Ag6SiMoO8 (R3)

The starting structure is that of Ag3PO4 (R3c), with P replaced by equal parts of Si and Mo in one ordered arrangement.

PBE: plane-wave DFT (VASP), gave the structure
PET-OMat-S: machine-learned potential, relaxed for itself

Computing times, on virtual CPUs of a shared server
Method | k-points | One run
PBE (VASP) | 4×4×4 | 4 min on 1 CPU
PET-OMat-S | n/a | under 1 s on 1 CPU
One run is the wall time to compute the 16-atom cell from scratch, at fixed geometry with those k-points, plus any analysis of its bands, orbitals and charges, which differs between methods.

Property | PBE | PET-OMat-S
Band gap (eV) | 0.84 | n/a
Formation energy (eV/atom) | −1.049 | n/a
Volume per atom (Å³) | 15.81 | 15.90
Bulk modulus (GPa) | 44 | 46
Harmonic-mean electron mass (m_e) | 0.588 | n/a
Shear modulus (GPa) | 11 | 11
Debye temperature from elasticity (K) | 183 | 187
Highest TO phonon at Γ (cm⁻¹) | 854 | 831

In PBE the gap is indirect; the valence edge is mainly Ag d and O p; the conduction edge is mainly Ag d and Ag s.

At 0 K, PBE finds no imaginary vibration at the zone centre.

Trigonal, R3 (No. 146, hexagonal axes), with a = 9.316 Å, c = 10.098 Å
O 3a (0, 0, 0.1613), 9b (0.5099, 0.1512, 0.2807), 9b (0.1669, 0.1964, 0.4365), 3a (0, 0, 0.6675)
Si 3a (0, 0, 0.9951)
Mo 3a (0, 0, 0.4939)
Ag 9b (0.2052, 0.2671, 0.2129), 9b (0.3648, 0.0932, 0.1033)

Si has 4 O at 1.66 to 1.68 Å; Mo has 4 O at 1.75 to 1.80 Å.